Relaxed structures: ScHfIrRh

In ScHfIrRh, every Rh atom was replaced by Cu, Pd or Ag. Each began in the structure of ScHfIrRh, and the atoms and the lattice relaxed within its symmetry.

ScHfIrRh (F-43m), relaxed in BLYP+SOC (VASP):
{"group": "F-43m", "cell": {"a": 6.599}, "sites": [["Hf", "4b", 0, 0, 0.5], ["Ir", "4d", 0.25, 0.25, 0.75], ["Rh", "4c", 0.25, 0.25, 0.25], ["Sc", "4a", 0, 0, 0]]}

ScHfIrRh (F-43m), relaxed in mBEEF (VASP):
{"group": "F-43m", "cell": {"a": 6.438}, "sites": [["Hf", "4b", 0, 0, 0.5], ["Ir", "4d", 0.25, 0.25, 0.75], ["Rh", "4c", 0.25, 0.25, 0.25], ["Sc", "4a", 0, 0, 0]]}

ScHfIrRh (F-43m), relaxed in rSCAN (GPAW):
{"group": "F-43m", "cell": {"a": 6.479}, "sites": [["Hf", "4b", 0, 0, 0.5], ["Ir", "4d", 0.25, 0.25, 0.75], ["Rh", "4c", 0.25, 0.25, 0.25], ["Sc", "4a", 0, 0, 0]]}

ScHfIrCu (F-43m), relaxed in BLYP+SOC (VASP):
{"group": "F-43m", "cell": {"a": 6.593}, "sites": [["Cu", "4c", 0.25, 0.25, 0.25], ["Hf", "4b", 0, 0, 0.5], ["Ir", "4d", 0.25, 0.25, 0.75], ["Sc", "4a", 0, 0, 0]]}

ScHfIrCu (F-43m), relaxed in mBEEF (VASP):
{"group": "F-43m", "cell": {"a": 6.438}, "sites": [["Cu", "4c", 0.25, 0.25, 0.25], ["Hf", "4b", 0, 0, 0.5], ["Ir", "4d", 0.25, 0.25, 0.75], ["Sc", "4a", 0, 0, 0]]}

ScHfIrCu (F-43m), relaxed in rSCAN (GPAW):
{"group": "F-43m", "cell": {"a": 6.472}, "sites": [["Cu", "4c", 0.25, 0.25, 0.25], ["Hf", "4b", 0, 0, 0.5], ["Ir", "4d", 0.25, 0.25, 0.75], ["Sc", "4a", 0, 0, 0]]}

ScHfIrPd (F-43m), relaxed in BLYP+SOC (VASP):
{"group": "F-43m", "cell": {"a": 6.662}, "sites": [["Hf", "4b", 0, 0, 0.5], ["Ir", "4d", 0.25, 0.25, 0.75], ["Pd", "4c", 0.25, 0.25, 0.25], ["Sc", "4a", 0, 0, 0]]}

ScHfIrPd (F-43m), relaxed in mBEEF (VASP):
{"group": "F-43m", "cell": {"a": 6.499}, "sites": [["Hf", "4b", 0, 0, 0.5], ["Ir", "4d", 0.25, 0.25, 0.75], ["Pd", "4c", 0.25, 0.25, 0.25], ["Sc", "4a", 0, 0, 0]]}

ScHfIrPd (F-43m), relaxed in rSCAN (GPAW):
{"group": "F-43m", "cell": {"a": 6.537}, "sites": [["Hf", "4b", 0, 0, 0.5], ["Ir", "4d", 0.25, 0.25, 0.75], ["Pd", "4c", 0.25, 0.25, 0.25], ["Sc", "4a", 0, 0, 0]]}

ScHfIrPd (F-43m), relaxed in HSE06 (our DFT code):
{"group": "F-43m", "cell": {"a": 6.545}, "sites": [["Hf", "4b", 0, 0, 0.5], ["Ir", "4d", 0.25, 0.25, 0.75], ["Pd", "4c", 0.25, 0.25, 0.25], ["Sc", "4a", 0, 0, 0]]}

ScHfIrAg (F-43m), relaxed in PBEsol (our DFT code):
{"group": "F-43m", "cell": {"a": 6.573}, "sites": [["Ag", "4c", 0.25, 0.25, 0.25], ["Hf", "4b", 0, 0, 0.5], ["Ir", "4d", 0.25, 0.25, 0.75], ["Sc", "4a", 0, 0, 0]]}

ScHfIrAg (F-43m), relaxed in BLYP+SOC (VASP):
{"group": "F-43m", "cell": {"a": 6.75}, "sites": [["Ag", "4c", 0.25, 0.25, 0.25], ["Hf", "4b", 0, 0, 0.5], ["Ir", "4d", 0.25, 0.25, 0.75], ["Sc", "4a", 0, 0, 0]]}

ScHfIrAg (F-43m), relaxed in mBEEF (VASP):
{"group": "F-43m", "cell": {"a": 6.587}, "sites": [["Ag", "4c", 0.25, 0.25, 0.25], ["Hf", "4b", 0, 0, 0.5], ["Ir", "4d", 0.25, 0.25, 0.75], ["Sc", "4a", 0, 0, 0]]}

ScHfIrAg (F-43m), relaxed in rSCAN (GPAW):
{"group": "F-43m", "cell": {"a": 6.622}, "sites": [["Ag", "4c", 0.25, 0.25, 0.25], ["Hf", "4b", 0, 0, 0.5], ["Ir", "4d", 0.25, 0.25, 0.75], ["Sc", "4a", 0, 0, 0]]}

ScHfIrAg (F-43m), relaxed in HSE06 (our DFT code):
{"group": "F-43m", "cell": {"a": 6.635}, "sites": [["Ag", "4c", 0.25, 0.25, 0.25], ["Hf", "4b", 0, 0, 0.5], ["Ir", "4d", 0.25, 0.25, 0.75], ["Sc", "4a", 0, 0, 0]]}

ScHfIrAg (F-43m), held on the lattice of ScHfIrRh, relaxed in r2SCAN (our DFT code):
{"group": "F-43m", "cell": {"a": 6.475}, "sites": [["Ag", "4c", 0.25, 0.25, 0.25], ["Hf", "4b", 0, 0, 0.5], ["Ir", "4d", 0.25, 0.25, 0.75], ["Sc", "4a", 0, 0, 0]]}

ScHfIrAg (F-43m), held on the lattice of ScHfIrRh, relaxed in PBEsol (our DFT code):
{"group": "F-43m", "cell": {"a": 6.432}, "sites": [["Ag", "4c", 0.25, 0.25, 0.25], ["Hf", "4b", 0, 0, 0.5], ["Ir", "4d", 0.25, 0.25, 0.75], ["Sc", "4a", 0, 0, 0]]}

ScHfIrAg (F-43m), held on the lattice of ScHfIrRh, relaxed in BLYP+SOC (VASP):
{"group": "F-43m", "cell": {"a": 6.598}, "sites": [["Ag", "4c", 0.25, 0.25, 0.25], ["Hf", "4b", 0, 0, 0.5], ["Ir", "4d", 0.25, 0.25, 0.75], ["Sc", "4a", 0, 0, 0]]}

ScHfIrAg (F-43m), held on the lattice of ScHfIrRh, relaxed in mBEEF (VASP):
{"group": "F-43m", "cell": {"a": 6.438}, "sites": [["Ag", "4c", 0.25, 0.25, 0.25], ["Hf", "4b", 0, 0, 0.5], ["Ir", "4d", 0.25, 0.25, 0.75], ["Sc", "4a", 0, 0, 0]]}

ScHfIrAg (F-43m), held on the lattice of ScHfIrRh, relaxed in rSCAN (GPAW):
{"group": "F-43m", "cell": {"a": 6.479}, "sites": [["Ag", "4c", 0.25, 0.25, 0.25], ["Hf", "4b", 0, 0, 0.5], ["Ir", "4d", 0.25, 0.25, 0.75], ["Sc", "4a", 0, 0, 0]]}

ScHfIrAg (F-43m), held on the lattice of ScHfIrRh, relaxed in HSE06 (our DFT code):
{"group": "F-43m", "cell": {"a": 6.477}, "sites": [["Ag", "4c", 0.25, 0.25, 0.25], ["Hf", "4b", 0, 0, 0.5], ["Ir", "4d", 0.25, 0.25, 0.75], ["Sc", "4a", 0, 0, 0]]}
